Relaxed structures: Ba3Ag8

In Ba3Ag8, one Ag atom in 24 (site 1 of 4) was replaced by Li or Pd. All runs used one cell of 33 atoms, in which the atoms and the lattice relaxed.

Ba3Ag8 (started in Immm), relaxed in r2SCAN+rVV10:
{"group": "C2/m", "cell": {"a": 6.487, "b": 28.304, "c": 4.449, "beta": 133.29}, "sites": [["Ag", "4g", 0, 0.2525, 0], ["Ag", "4g", 0, 0.4511, 0], ["Ag", "4h", 0, 0.0988, 0.5], ["Ag", "4h", 0, 0.1954, 0.5], ["Ba", "2a", 0, 0, 0], ["Ba", "4h", 0, 0.3501, 0.5]]}

Ba3Ag8 (started in Immm), relaxed in HSE03:
{"group": "C2/m", "cell": {"a": 6.638, "b": 28.786, "c": 4.561, "beta": 133.37}, "sites": [["Ag", "4g", 0, 0.2523, 0], ["Ag", "4g", 0, 0.451, 0], ["Ag", "4h", 0, 0.0989, 0.5], ["Ag", "4h", 0, 0.1958, 0.5], ["Ba", "2a", 0, 0, 0], ["Ba", "4h", 0, 0.3492, 0.5]]}

Li substituting for Ag (site 1 of 4) in Ba3Ag8 (Immm), 1 in 24, relaxed in r2SCAN:
33
Lattice="4.5002 4.7559 0 9.0101 -4.7653 0 -2.2501 -2.378 -14.2161" pbc="T T T"
Ba 2.249 -2.372 -14.212
Ba 2.254 2.368 -14.212
Ag 4.507 -4.762 -12.824
Ag 0.016 -0.038 -12.824
Ag 4.488 0.035 -12.824
Ag 4.532 -2.359 -11.442
Ag 8.981 -2.409 -11.442
Ag 0.002 -2.38 -11.309
Ba 6.749 -4.817 -10.004
Ba 6.765 0.049 -10.004
Ba 2.252 -0.002 -9.85
Ag 4.605 -2.407 -8.697
Ag 8.909 -2.361 -8.697
Ag 4.502 2.376 -8.502
Ag 8.931 -4.677 -7.168
Ag 4.582 -0.092 -7.168
Ag 9.007 -0.006 -7.181
Li 6.757 -2.384 -7.091
Ag 2.387 -2.463 -7.046
Ag 11.127 -2.306 -7.046
Ag 2.252 -0.002 -5.669
Ag 6.725 -4.695 -5.534
Ag 6.788 -0.073 -5.534
Ba 4.502 2.376 -4.373
Ba 4.479 -2.385 -4.194
Ba 9.034 -2.384 -4.194
Ag 2.252 -0.002 -2.875
Ag 6.729 -0.004 -2.786
Ag 11.285 -0.009 -2.786
Ag 6.757 -2.384 -1.379
Ag 2.276 2.358 -1.398
Ag 6.728 2.395 -1.398
Ba 9.007 -0.006 -0.01

Li substituting for Ag (site 1 of 4) in Ba3Ag8 (Immm), 1 in 24, relaxed in PBEsol (doubtful: it relaxed to a cell whose proportions differ from the given one's by over 8%):
33
Lattice="4.3756 4.6762 0 8.7749 -4.6989 0 -2.1878 -2.3381 -14.1371" pbc="T T T"
Ba 2.192 -2.341 -14.13
Ba 2.191 2.333 -14.13
Ag 4.391 -4.691 -12.762
Ag 0.023 -0.05 -12.761
Ag 4.36 0.042 -12.761
Ag 8.729 -2.386 -11.401
Ag 4.429 -2.32 -11.401
Ag 0.004 -2.342 -11.236
Ba 6.571 -4.765 -9.971
Ba 6.588 0.058 -9.971
Ba 2.192 -0.004 -9.795
Ag 4.514 -2.374 -8.693
Ag 8.645 -2.333 -8.693
Ag 4.38 2.334 -8.457
Ag 8.767 -0.015 -7.16
Ag 8.685 -4.603 -7.136
Ag 4.473 -0.103 -7.136
Ag 2.364 -2.438 -7.003
Li 6.579 -2.353 -7.03
Ag 10.794 -2.269 -7.003
Ag 2.192 -0.004 -5.624
Ag 6.539 -4.629 -5.463
Ag 6.619 -0.077 -5.463
Ba 4.38 2.334 -4.356
Ba 8.799 -2.358 -4.142
Ba 4.359 -2.349 -4.142
Ag 2.192 -0.004 -2.862
Ag 6.54 -0.006 -2.753
Ag 10.994 -0.024 -2.753
Ag 6.579 -2.353 -1.363
Ag 2.225 2.31 -1.38
Ag 6.534 2.358 -1.38
Ba 8.767 -0.015 -0.016

Li substituting for Ag (site 1 of 4) in Ba3Ag8 (Immm), 1 in 24, relaxed in r2SCAN+rVV10:
33
Lattice="4.4289 4.7165 0 8.8692 -4.7276 0 -2.2144 -2.3583 -14.1797" pbc="T T T"
Ba 2.214 -2.357 -14.174
Ba 2.219 2.354 -14.174
Ag 4.437 -4.724 -12.795
Ag 0.021 -0.039 -12.795
Ag 4.412 0.035 -12.795
Ag 8.834 -2.392 -11.416
Ag 4.468 -2.339 -11.416
Ag 0.002 -2.36 -11.284
Ba 6.642 -4.785 -9.991
Ba 6.66 0.054 -9.991
Ba 2.216 -0.002 -9.841
Ag 4.543 -2.385 -8.687
Ag 8.759 -2.347 -8.687
Ag 4.431 2.356 -8.497
Ag 8.795 -4.646 -7.157
Ag 4.507 -0.085 -7.157
Ag 8.865 -0.007 -7.174
Li 6.651 -2.366 -7.064
Ag 2.356 -2.44 -7.022
Ag 10.946 -2.292 -7.022
Ag 2.216 -0.002 -5.634
Ag 6.62 -4.657 -5.508
Ag 6.682 -0.074 -5.508
Ba 4.431 2.356 -4.349
Ba 4.408 -2.367 -4.169
Ba 8.894 -2.364 -4.169
Ag 2.216 -0.002 -2.861
Ag 6.617 -0.004 -2.776
Ag 11.114 -0.011 -2.776
Ag 6.651 -2.366 -1.372
Ag 2.248 2.339 -1.389
Ag 6.614 2.374 -1.389
Ba 8.865 -0.007 -0.013

Li substituting for Ag (site 1 of 4) in Ba3Ag8 (Immm), 1 in 24, relaxed in HSE06:
33
Lattice="4.5334 4.8171 0 9.0817 -4.8314 0 -2.2667 -2.4086 -14.4266" pbc="T T T"
Ba 2.268 -2.406 -14.422
Ba 2.271 2.401 -14.422
Ag 4.543 -4.827 -13.012
Ag 0.017 -0.035 -13.015
Ag 4.521 0.03 -13.015
Ag 4.574 -2.393 -11.606
Ag 9.046 -2.444 -11.606
Ag 0.002 -2.411 -11.481
Ba 6.8 -4.889 -10.146
Ba 6.82 0.053 -10.146
Ba 2.269 -0.002 -9.984
Ag 4.654 -2.435 -8.825
Ag 8.966 -2.401 -8.825
Ag 4.536 2.406 -8.639
Ag 9 -4.751 -7.278
Ag 4.62 -0.085 -7.278
Ag 9.077 -0.01 -7.295
Li 6.81 -2.418 -7.19
Ag 2.411 -2.5 -7.149
Ag 11.209 -2.336 -7.149
Ag 2.269 -0.002 -5.75
Ag 6.776 -4.754 -5.61
Ag 6.844 -0.082 -5.61
Ba 4.536 2.406 -4.451
Ba 4.511 -2.418 -4.261
Ba 9.109 -2.418 -4.261
Ag 2.269 -0.002 -2.919
Ag 6.778 -0.009 -2.829
Ag 11.376 -0.01 -2.829
Ag 6.81 -2.418 -1.399
Ag 2.295 2.389 -1.419
Ag 6.777 2.423 -1.419
Ba 9.077 -0.01 -0.012

Pd substituting for Ag (site 1 of 4) in Ba3Ag8 (Immm), 1 in 24, relaxed in r2SCAN:
33
Lattice="4.5282 4.778 0 9.0636 -4.7849 0 -2.2641 -2.389 -14.0351" pbc="T T T"
Ba 6.797 -2.394 -14.026
Ag 4.533 -4.783 -12.65
Ag 0.013 -0.026 -12.644
Ag 4.517 0.024 -12.644
Ag 4.508 -2.38 -11.278
Ag 9.086 -2.407 -11.278
Ag 0.001 -2.39 -11.183
Ba 6.79 -4.773 -9.808
Ba 6.804 -0.014 -9.808
Ba 2.265 -0.001 -9.706
Ag 4.615 -2.425 -8.544
Ag 8.979 -2.363 -8.544
Ag 4.529 2.388 -8.403
Ag 8.925 -4.699 -7.081
Ag 4.669 -0.088 -7.081
Ag 9.061 -0.005 -7.089
Ag 2.36 -2.49 -6.965
Ag 11.234 -2.297 -6.965
Pd 6.797 -2.394 -6.889
Ag 2.265 -0.001 -5.682
Ag 6.737 -4.745 -5.454
Ag 6.857 -0.042 -5.454
Ba 4.572 -2.373 -4.263
Ba 9.023 -2.415 -4.263
Ba 4.529 2.388 -4.322
Ag 2.265 -0.001 -2.891
Ag 6.803 0.023 -2.732
Ag 11.319 -0.032 -2.732
Ag 6.797 -2.394 -1.388
Ag 2.267 2.341 -1.393
Ag 6.791 2.435 -1.393
Ba 4.525 0.008 -0.005
Ba 4.534 4.767 -0.005

Pd substituting for Ag (site 1 of 4) in Ba3Ag8 (Immm), 1 in 24, relaxed in PBEsol (doubtful: it relaxed to a cell whose proportions differ from the given one's by over 8%):
33
Lattice="4.4024 4.695 0 8.8205 -4.7101 0 -2.2012 -2.3475 -13.9869" pbc="T T T"
Ba 6.614 -2.358 -13.975
Ag 4.413 -4.705 -12.616
Ag 0.008 -0.012 -12.613
Ag 4.4 0.007 -12.613
Ag 0.003 -2.35 -11.192
Ag 8.84 -2.367 -11.235
Ag 4.388 -2.348 -11.235
Ba 6.609 -4.697 -9.778
Ba 6.619 -0.018 -9.778
Ba 2.204 -0.003 -9.722
Ag 4.477 -2.375 -8.528
Ag 8.751 -2.34 -8.528
Ag 4.405 2.345 -8.463
Ag 8.723 -4.659 -7.069
Ag 4.505 -0.056 -7.069
Ag 8.815 -0.01 -7.069
Ag 2.261 -2.412 -6.93
Pd 6.614 -2.358 -6.856
Ag 10.967 -2.303 -6.93
Ag 2.204 -0.003 -5.571
Ag 6.575 -4.687 -5.421
Ag 6.653 -0.028 -5.421
Ba 4.405 2.345 -4.256
Ba 8.78 -2.377 -4.247
Ba 4.448 -2.338 -4.247
Ag 2.204 -0.003 -2.835
Ag 6.629 0.013 -2.726
Ag 11.002 -0.033 -2.726
Ag 6.614 -2.358 -1.375
Ag 2.195 2.313 -1.375
Ag 6.615 2.377 -1.375
Ba 4.406 0.002 -0.006
Ba 4.404 4.688 -0.006

Pd substituting for Ag (site 1 of 4) in Ba3Ag8 (Immm), 1 in 24, relaxed in r2SCAN+rVV10:
33
Lattice="4.445 4.7307 0 8.9085 -4.7483 0 -2.2225 -2.3653 -14.0338" pbc="T T T"
Ba 6.68 -2.377 -14.023
Ag 4.457 -4.742 -12.657
Ag 0.016 -0.034 -12.65
Ag 4.435 0.028 -12.65
Ag 4.431 -2.357 -11.289
Ag 8.928 -2.397 -11.289
Ag 0.003 -2.368 -11.171
Ba 6.675 -4.747 -9.836
Ba 6.685 -0.007 -9.836
Ba 2.226 -0.003 -9.709
Ag 4.552 -2.411 -8.575
Ag 8.808 -2.343 -8.575
Ag 4.448 2.362 -8.398
Ag 8.753 -4.648 -7.087
Ag 4.607 -0.106 -7.087
Ag 8.902 -0.012 -7.098
Ag 2.344 -2.477 -6.959
Ag 11.016 -2.277 -6.959
Pd 6.68 -2.377 -6.873
Ag 2.226 -0.003 -5.681
Ag 6.612 -4.709 -5.421
Ag 6.747 -0.045 -5.421
Ba 4.448 2.362 -4.318
Ba 8.868 -2.406 -4.235
Ba 4.491 -2.348 -4.235
Ag 2.226 -0.003 -2.9
Ag 6.687 0.022 -2.719
Ag 11.118 -0.045 -2.719
Ag 6.68 -2.377 -1.381
Ag 2.228 2.31 -1.387
Ag 6.669 2.415 -1.387
Ba 4.445 0.006 -0.006
Ba 4.451 4.719 -0.006

Pd substituting for Ag (site 1 of 4) in Ba3Ag8 (Immm), 1 in 24, relaxed in HSE06:
33
Lattice="4.5682 4.844 0 9.1493 -4.8564 0 -2.2841 -2.422 -14.2087" pbc="T T T"
Ba 6.861 -2.43 -14.198
Ag 4.577 -4.852 -12.804
Ag 0.015 -0.029 -12.798
Ag 4.557 0.025 -12.798
Ag 4.552 -2.414 -11.415
Ag 9.17 -2.447 -11.415
Ag 0.002 -2.424 -11.307
Ba 6.851 -4.848 -9.917
Ba 6.871 -0.013 -9.917
Ba 2.286 -0.002 -9.798
Ag 4.682 -2.462 -8.65
Ag 9.04 -2.398 -8.65
Ag 4.57 2.42 -8.486
Ag 8.992 -4.76 -7.168
Ag 4.729 -0.101 -7.168
Ag 9.145 -0.008 -7.181
Ag 2.403 -2.532 -7.057
Ag 11.319 -2.328 -7.057
Pd 6.861 -2.43 -6.943
Ag 2.286 -0.002 -5.774
Ag 6.793 -4.822 -5.515
Ag 6.929 -0.039 -5.515
Ba 4.57 2.42 -4.406
Ba 9.094 -2.454 -4.339
Ba 4.627 -2.406 -4.339
Ag 2.286 -0.002 -2.943
Ag 6.868 0.023 -2.763
Ag 11.422 -0.04 -2.763
Ag 6.861 -2.43 -1.408
Ag 2.287 2.368 -1.415
Ag 6.853 2.471 -1.415
Ba 4.567 0.008 -0.006
Ba 4.574 4.832 -0.006

Pd substituting for Ag (site 1 of 4) in Ba3Ag8 (Immm), 1 in 24, relaxed in HSE03:
33
Lattice="4.5704 4.845 0 9.1541 -4.8578 0 -2.2852 -2.4225 -14.2111" pbc="T T T"
Ba 6.864 -2.431 -14.2
Ag 4.579 -4.854 -12.806
Ag 0.015 -0.028 -12.801
Ag 4.56 0.024 -12.801
Ag 4.555 -2.415 -11.417
Ag 9.174 -2.447 -11.417
Ag 0.002 -2.425 -11.314
Ba 6.855 -4.848 -9.919
Ba 6.874 -0.014 -9.919
Ba 2.287 -0.002 -9.805
Ag 4.682 -2.462 -8.651
Ag 9.047 -2.4 -8.651
Ag 4.573 2.42 -8.494
Ag 9.002 -4.764 -7.17
Ag 4.727 -0.098 -7.17
Ag 9.15 -0.009 -7.181
Ag 2.4 -2.53 -7.058
Ag 11.329 -2.332 -7.058
Pd 6.864 -2.431 -6.947
Ag 2.287 -0.002 -5.767
Ag 6.799 -4.824 -5.518
Ag 6.93 -0.038 -5.518
Ba 4.573 2.42 -4.401
Ba 9.1 -2.454 -4.339
Ba 4.629 -2.408 -4.339
Ag 2.287 -0.002 -2.938
Ag 6.871 0.022 -2.764
Ag 11.428 -0.04 -2.764
Ag 6.864 -2.431 -1.408
Ag 2.288 2.371 -1.415
Ag 6.857 2.47 -1.415
Ba 4.569 0.007 -0.006
Ba 4.576 4.833 -0.006
